Li3CrF6 (P-4n2)

The starting structure is Materials Project mp-769881.

VASP relaxed the atoms and the lattice in PBE+U, with PBE PAW potentials (Li_sv, F, Cr_pv), a 520 eV cutoff, Gaussian smearing of 0.05 eV, U = 3.7 eV on Cr d and 5×5×3 k-points along the computed cell's own vectors. r2SCAN was run once at that geometry, with no U, from the same starting spins. Its potential for Cr has the 3p shell in the core. The spins are collinear and spin–orbit coupling is left out, so no moment has an orbital part. An atom's moment is the part within a sphere round it, so the atoms' moments needn't add up to the cell's. In a test, such moments on V to Ni lay typically 0.2 to 0.4 μB from measured ordered moments. In a test, a search of spin orders like the one below ended with antiparallel spins for three in four known antiferromagnets, and with parallel ones for seven in eight ferromagnets.

Computing times, on virtual CPUs of a shared Intel Xeon server
Method | k-points | Work | Runs | Total CPU time
PBE+U (VASP) | 5×5×3 | 1 cell of 20 atoms, relaxed | 3 | 18 min
r2SCAN (VASP) | 5×5×3 | 1 cell of 20 atoms, fixed geometry | 1 | 18 min
A total includes any relaxation, mostly from another method's geometry, and further runs for band edges, spin states, other properties or references, whose cells and meshes can differ.

The PBE+U formation energy is against the pure elements, each relaxed by the same method but with no U on Cr. It includes the fitted corrections of Wang et al. (2021) that the Materials Project uses: −0.462 eV for each F and −1.999 eV for each Cr. In a test on known compounds, such values lay typically 0.05 eV per atom from measured enthalpies, and over 0.18 in one case of ten. It doesn't show whether the crystal is stable against other compounds.

The crystal is tetragonal (P-4n2). Its 20-atom cell in extended XYZ format, in Å:
20
Lattice="4.8382 0 0 0 4.8382 0 0 0 8.905" pbc="T T T"
Li 2.419 0 0.892
Li 0 0 4.452
Li 0 2.419 8.013
Li 2.419 2.419 0
Li 0 2.419 5.344
Li 2.419 0 3.561
F 1.54 3.85 8.127
F 1.43 3.96 5.231
F 1.387 3.806 2.226
F 3.806 3.451 6.679
F 3.85 3.298 0.778
F 3.96 3.408 3.674
F 0.989 1.54 0.778
F 0.879 1.43 3.674
F 1.032 1.387 6.679
F 3.451 1.032 2.226
F 3.298 0.989 8.127
F 3.408 0.879 5.231
Cr 2.419 0 6.679
Cr 0 2.419 2.226

Spin moments in μB, in the same order of atoms:
PBE+U: 0.00 0.00 0.00 0.00 0.00 0.00 0.00 0.00 0.00 0.00 0.00 0.00 0.00 0.00 0.00 0.00 0.00 0.00 2.92 2.92
r2SCAN: 0.00 0.00 0.00 0.00 0.00 0.00 0.01 0.01 0.01 0.01 0.01 0.01 0.01 0.01 0.01 0.01 0.01 0.01 2.88 2.88

Net spin moment of the 20-atom cell: PBE+U gives 6.00 μB, r2SCAN gives 6.00 μB
Formation energy: PBE+U gives −3.138 eV/atom
Volume: PBE+U gives 10.42 Å³ per atom

In PBE+U the state given has parallel spins, and a gap at the computed k-points. Its spins started with sizes of 4 μB on Cr. The crystal was first relaxed from a start with parallel spins, and one other pattern of signs was then tried at that geometry. The first state is the one given. The other had antiparallel spins that cancel, and lay within 1 meV per atom of Cr of it, above or below. So small a difference leaves the true order open. The relaxation kept the symmetry of the atoms and their starting spins. Any distortions of under 0.02 Å were then averaged out.